YScAg4 (Cmmm)

The starting structure is a calculated one from the Alexandria database (agm005784577).

Structure relaxed by r2SCAN in our DFT code. Relaxed separately: PBEsol (our DFT code).

Computing times, on virtual CPUs of a shared AMD EPYC server
Method | k-points | One run
r2SCAN (our DFT code) | 8×8×7 | 66 s on 1 CPU
PBEsol (our DFT code) | 8×8×7 | 40 s on 1 CPU
r2SCAN+SOC (VASP) | 8×8×7 | not given
SCAN (VASP) | 8×8×7 | not given
r2SCAN-L (VASP) | 8×8×7 | not given
HSE06 (our DFT code) | 7×7×6 | 43 s on 6 CPUs
HSE12s (our DFT code) | 7×7×6 | 42 s on 6 CPUs
One run is the wall time to compute the 6-atom cell from scratch, at fixed geometry with those k-points, plus any analysis of its bands, orbitals and charges, which differs between methods.

The plasma energy is the unscreened one, from the bands' slopes on the Fermi surface, which was sampled on a fine grid of its own, and not on the k-mesh. It is not the plasmon's energy, which is shifted by transitions between bands. Among metals that have been measured, Drude fits to optical data mostly come within 10% of such values for simple and noble metals. They are up to about 40% lower for transition metals and their compounds, and lower still for strongly correlated ones. The mean over directions is a root mean square. The resistivity is only the part that phonons cause in a perfect, ordered crystal, by the Boltzmann equation with harmonic phonons and no thermal expansion. In tests, half of 74 compounds measured 1.1 to 2 times r2SCAN's value, or 1.2 to 2.1 times PBEsol's, in part from their defects. A quarter measured more, carbides often several times as much, and a few about a third less than was computed. The mean over directions is the inverse of the mean conductivity, and is near a polycrystal's value.

Orthorhombic, Cmmm (No. 65), with a = 5.141 Å, b = 9.063 Å, c = 5.127 Å
Sc 2c (0, 1/2, 1/2)
Y 2a (0, 0, 0)
Ag 4i (0, 0.334, 0), 4j (0, 0.173, 1/2)

Formation energy (eV/atom): r2SCAN gives −0.304, PBEsol gives −0.331
Volume per atom (Å³): r2SCAN gives 19.91, PBEsol gives 19.27
Resistivity from phonons at 300 K (mean over directions), in μΩ cm: r2SCAN gives 12.1, PBEsol gives 11.9
Drude plasma energy (mean over directions), in eV: r2SCAN gives 4.08, PBEsol gives 4.04

It has no band gap in r2SCAN. It has none in HSE06 or HSE12s either.

At 0 K, r2SCAN finds no imaginary vibration in a supercell of 48 atoms.